Relaxed structures: Mg3Cd2HgTe6

One point defect at a time was put into Mg3Cd2HgTe6: Cd-on-Mg antisite (site 3 of 3); Hg vacancy; Cd-on-Hg antisite. The perfect cell has 48 atoms. Its lattice was held, and the atoms relaxed.

A neutral Cd-on-Mg antisite (site 3 of 3) in Mg3Cd2HgTe6 (P3m1), 48-atom cell, relaxed in r2SCAN:
{"group": "P3m1", "cell": {"a": 9.224, "c": 22.51}, "sites": [["Cd", "1a", 0, 0, 0.0012], ["Cd", "1a", 0, 0, 0.4992], ["Cd", "1b", "1/3", "2/3", 0.1689], ["Cd", "3d", 0.5, 0, 0.499], ["Cd", "3d", 0.5005, 0.001, 0.0009], ["Hg", "1c", "2/3", "1/3", 0.8314], ["Hg", "3d", "1/6", "1/3", 0.8319], ["Mg", "1b", "1/3", "2/3", 0.6669], ["Mg", "1c", "2/3", "1/3", 0.3334], ["Mg", "3d", 0.1666, 0.3332, 0.3339], ["Mg", "3d", 0.3332, 0.1666, 0.6669], ["Mg", "3d", 0.3342, 0.1671, 0.1686], ["Te", "1a", 0, 0, 0.3732], ["Te", "1a", 0, 0, 0.8753], ["Te", "1b", "1/3", "2/3", 0.0427], ["Te", "1b", "1/3", "2/3", 0.5424], ["Te", "1c", "2/3", "1/3", 0.2088], ["Te", "1c", "2/3", "1/3", 0.705], ["Te", "3d", 0.1646, 0.3292, 0.2094], ["Te", "3d", 0.1667, 0.3333, 0.7053], ["Te", "3d", 0.3333, 0.1667, 0.0443], ["Te", "3d", 0.3334, 0.1667, 0.5424], ["Te", "3d", 0.5001, 0.0001, 0.3728], ["Te", "3d", 0.5001, 0.0003, 0.8751]]}

A neutral Cd-on-Mg antisite (site 3 of 3) in Mg3Cd2HgTe6 (P3m1), 48-atom cell, relaxed in PBEsol:
{"group": "P3m1", "cell": {"a": 9.159, "c": 22.338}, "sites": [["Cd", "1a", 0, 0, 0.1682], ["Cd", "1c", "2/3", "1/3", 0.0008], ["Cd", "1c", "2/3", "1/3", 0.4994], ["Cd", "3d", 0.1667, 0.3334, 0.4994], ["Cd", "3d", 0.1669, 0.3339, 0.0007], ["Hg", "1b", "1/3", "2/3", 0.8323], ["Hg", "3d", 0.3333, 0.1667, 0.8324], ["Mg", "1a", 0, 0, 0.667], ["Mg", "1b", "1/3", "2/3", 0.3337], ["Mg", "3d", 0.0008, 0.5004, 0.1679], ["Mg", "3d", 0.3332, 0.1666, 0.3339], ["Mg", "3d", 0.5, 0.0001, 0.667], ["Te", "1a", 0, 0, 0.0424], ["Te", "1a", 0, 0, 0.542], ["Te", "1b", "1/3", "2/3", 0.2086], ["Te", "1b", "1/3", "2/3", 0.706], ["Te", "1c", "2/3", "1/3", 0.3736], ["Te", "1c", "2/3", "1/3", 0.8752], ["Te", "3d", 0, 0.5, 0.542], ["Te", "3d", 0.1667, 0.3334, 0.8751], ["Te", "3d", 0.1667, 0.3335, 0.3736], ["Te", "3d", 0.3333, 0.1667, 0.7061], ["Te", "3d", 0.336, 0.168, 0.209], ["Te", "3d", 0.5, 0, 0.0431]]}

A neutral Hg vacancy in Mg3Cd2HgTe6 (P3m1), 48-atom cell, relaxed in r2SCAN:
{"group": "P3m1", "cell": {"a": 9.224, "c": 22.51}, "sites": [["Cd", "1b", "1/3", "2/3", 0.501], ["Cd", "1b", "1/3", "2/3", 0.9982], ["Cd", "3d", 0.3325, 0.1663, 0.5], ["Cd", "3d", 0.3339, 0.167, 0.9962], ["Hg", "3d", 0.5087, 0.0175, 0.8343], ["Mg", "1a", 0, 0, 0.3334], ["Mg", "1c", "2/3", "1/3", 0.1672], ["Mg", "1c", "2/3", "1/3", 0.6685], ["Mg", "3d", 0.0003, 0.5001, 0.3335], ["Mg", "3d", 0.1605, 0.3211, 0.6701], ["Mg", "3d", 0.1666, 0.3331, 0.1676], ["Te", "1a", 0, 0, 0.2082], ["Te", "1a", 0, 0, 0.7156], ["Te", "1b", "1/3", "2/3", 0.3737], ["Te", "1b", "1/3", "2/3", 0.8727], ["Te", "1c", "2/3", "1/3", 0.0417], ["Te", "1c", "2/3", "1/3", 0.5432], ["Te", "3d", 0.0011, 0.5005, 0.7069], ["Te", "3d", 0.1663, 0.3326, 0.0426], ["Te", "3d", 0.1665, 0.3329, 0.5442], ["Te", "3d", 0.3102, 0.1551, 0.8716], ["Te", "3d", 0.3333, 0.1667, 0.3731], ["Te", "3d", 0.5, 0.0001, 0.208]]}

A neutral Hg vacancy in Mg3Cd2HgTe6 (P3m1), 48-atom cell, relaxed in PBEsol:
{"group": "P3m1", "cell": {"a": 9.159, "c": 22.338}, "sites": [["Cd", "1b", "1/3", "2/3", 0.5022], ["Cd", "1b", "1/3", "2/3", 0.9976], ["Cd", "3d", 0.3325, 0.1662, 0.5004], ["Cd", "3d", 0.3337, 0.1668, 0.9949], ["Hg", "3d", 0.5083, 0.0167, 0.8346], ["Mg", "1a", 0, 0, 0.3335], ["Mg", "1c", "2/3", "1/3", 0.1659], ["Mg", "1c", "2/3", "1/3", 0.6689], ["Mg", "3d", 0.0005, 0.5003, 0.3337], ["Mg", "3d", 0.1584, 0.3168, 0.6708], ["Mg", "3d", 0.1666, 0.3333, 0.1666], ["Te", "1a", 0, 0, 0.2078], ["Te", "1a", 0, 0, 0.722], ["Te", "1b", "1/3", "2/3", 0.3752], ["Te", "1b", "1/3", "2/3", 0.8722], ["Te", "1c", "2/3", "1/3", 0.0397], ["Te", "1c", "2/3", "1/3", 0.5429], ["Te", "3d", 0.0021, 0.501, 0.7075], ["Te", "3d", 0.1662, 0.3324, 0.5445], ["Te", "3d", 0.1662, 0.3324, 0.0411], ["Te", "3d", 0.3079, 0.1539, 0.8706], ["Te", "3d", 0.3333, 0.1666, 0.374], ["Te", "3d", 0.5001, 0.0003, 0.2077]]}

A neutral Cd-on-Hg antisite in Mg3Cd2HgTe6 (P3m1), 48-atom cell, relaxed in r2SCAN:
{"group": "P3m1", "cell": {"a": 9.224, "c": 22.51}, "sites": [["Cd", "1a", 0, 0, 0.8316], ["Cd", "1b", "1/3", "2/3", 0.0014], ["Cd", "1b", "1/3", "2/3", 0.4989], ["Cd", "3d", 0.3334, 0.1667, 0.4988], ["Cd", "3d", 0.3336, 0.1668, 0.0012], ["Hg", "3d", 0.5001, 0.0002, 0.8321], ["Mg", "1a", 0, 0, 0.3333], ["Mg", "1c", "2/3", "1/3", 0.1688], ["Mg", "1c", "2/3", "1/3", 0.6669], ["Mg", "3d", 0, 0.5, 0.3333], ["Mg", "3d", 0.1666, 0.3332, 0.6668], ["Mg", "3d", 0.1667, 0.3333, 0.1688], ["Te", "1a", 0, 0, 0.2087], ["Te", "1a", 0, 0, 0.7057], ["Te", "1b", "1/3", "2/3", 0.3727], ["Te", "1b", "1/3", "2/3", 0.8755], ["Te", "1c", "2/3", "1/3", 0.0445], ["Te", "1c", "2/3", "1/3", 0.5424], ["Te", "3d", 0, 0.5, 0.2087], ["Te", "3d", 0, 0.5, 0.7054], ["Te", "3d", 0.1666, 0.3332, 0.0444], ["Te", "3d", 0.1667, 0.3333, 0.5423], ["Te", "3d", 0.3324, 0.1662, 0.8754], ["Te", "3d", 0.3333, 0.1667, 0.3727]]}

A neutral Cd-on-Hg antisite in Mg3Cd2HgTe6 (P3m1), 48-atom cell, relaxed in PBEsol:
{"group": "P3m1", "cell": {"a": 9.159, "c": 22.338}, "sites": [["Cd", "1a", 0, 0, 0.8322], ["Cd", "1b", "1/3", "2/3", 0.001], ["Cd", "1b", "1/3", "2/3", 0.4993], ["Cd", "3d", 0.3334, 0.1667, 0.4992], ["Cd", "3d", 0.3335, 0.1668, 0.0008], ["Hg", "3d", 0.5001, 0.0001, 0.8326], ["Mg", "1a", 0, 0, 0.3336], ["Mg", "1c", "2/3", "1/3", 0.1681], ["Mg", "1c", "2/3", "1/3", 0.667], ["Mg", "3d", 0, 0.5, 0.3336], ["Mg", "3d", 0.1666, 0.3332, 0.667], ["Mg", "3d", 0.1667, 0.3333, 0.1681], ["Te", "1a", 0, 0, 0.2085], ["Te", "1a", 0, 0, 0.7065], ["Te", "1b", "1/3", "2/3", 0.3735], ["Te", "1b", "1/3", "2/3", 0.8754], ["Te", "1c", "2/3", "1/3", 0.0433], ["Te", "1c", "2/3", "1/3", 0.542], ["Te", "3d", 0, 0.5, 0.2085], ["Te", "3d", 0, 0.5, 0.7062], ["Te", "3d", 0.1666, 0.3332, 0.0433], ["Te", "3d", 0.1667, 0.3333, 0.542], ["Te", "3d", 0.3324, 0.1662, 0.8752], ["Te", "3d", 0.3333, 0.1667, 0.3734]]}
